Relaxed structures: BaTiS3

In BaTiS3, a fraction x of the Ti atoms was replaced by Nb. Every composition used one cell of 10 atoms with 2 of these sites, and the atoms and the lattice relaxed.

BaTiS3 (P63/mmc), unstable to distortion according to a learned potential, relaxed in r2SCAN (VASP):
{"group": "P6_3/mmc", "cell": {"a": 6.778, "c": 5.843}, "sites": [["Ba", "2d", "1/3", "2/3", 0.75], ["S", "6h", 0.165, 0.33, 0.25], ["Ti", "2a", 0, 0, 0]]}

Ba2TiNbS6 (P-3m1), relaxed in r2SCAN (VASP):
{"group": "P-3m1", "cell": {"a": 6.858, "c": 5.758}, "sites": [["Ba", "2d", "1/3", "2/3", 0.7497], ["Nb", "1a", 0, 0, 0], ["S", "6i", 0.1675, 0.335, 0.2526], ["Ti", "1b", 0, 0, 0.5]]}

BaNbS3 (P63/mmc), relaxed in r2SCAN (VASP):
{"group": "P6_3/mmc", "cell": {"a": 6.918, "c": 5.711}, "sites": [["Ba", "2d", "1/3", "2/3", 0.75], ["Nb", "2a", 0, 0, 0], ["S", "6h", 0.1703, 0.3405, 0.25]]}

BaNbS3 (P63/mmc), relaxed in PBEsol (GPAW):
{"group": "P6_3/mmc", "cell": {"a": 6.783, "c": 5.646}, "sites": [["Ba", "2d", "1/3", "2/3", 0.75], ["Nb", "2a", 0, 0, 0], ["S", "6h", 0.1731, 0.3462, 0.25]]}
